Relaxed structures: TiRu

Films of TiRu with (110) faces were cut to different thicknesses. Each has the bulk's composition, and bare surfaces. The in-plane lattice was held at the bulk's, and all atoms relaxed.

The (110) surface of TiRu (Pm-3m), 6.5 Å film, relaxed in PBEsol (GPAW):
6
Lattice="3.0462 0 0 0 4.308 0 0 0 17.3054" pbc="T T F"
Ti 0 2.154 6.501
Ru 1.523 0 6.606
Ti 0 0 8.653
Ru 1.523 2.154 8.653
Ru 1.523 0 10.699
Ti 0 2.154 10.804

The (110) surface of TiRu (Pm-3m), 8.6 Å film, relaxed in PBEsol (GPAW):
8
Lattice="3.0462 0 0 0 4.308 0 0 0 19.4581" pbc="T T F"
Ti 0 2.154 6.495
Ru 1.523 0 6.618
Ti 0 0 8.622
Ru 1.523 2.154 8.654
Ru 1.523 0 10.804
Ti 0 2.154 10.836
Ru 1.523 2.154 12.84
Ti 0 0 12.963

The (110) surface of TiRu (Pm-3m), 10.8 Å film, relaxed in PBEsol (GPAW):
10
Lattice="3.0462 0 0 0 4.308 0 0 0 21.6107" pbc="T T F"
Ti 0 2.154 6.48
Ru 1.523 0 6.626
Ti 0 0 8.626
Ru 1.523 2.154 8.652
Ru 1.523 0 10.805
Ti 0 2.154 10.805
Ti 0 0 12.985
Ru 1.523 2.154 12.958
Ru 1.523 0 14.985
Ti 0 2.154 15.131

The (110) surface of TiRu (Pm-3m), 12.9 Å film, relaxed in PBEsol (GPAW):
12
Lattice="3.0462 0 0 0 4.308 0 0 0 23.7634" pbc="T T F"
Ti 0 2.154 6.477
Ru 1.523 0 6.626
Ti 0 0 8.62
Ru 1.523 2.154 8.652
Ru 1.523 0 10.81
Ti 0 2.154 10.8
Ti 0 0 12.963
Ru 1.523 2.154 12.953
Ru 1.523 0 15.112
Ti 0 2.154 15.143
Ru 1.523 2.154 17.137
Ti 0 0 17.287
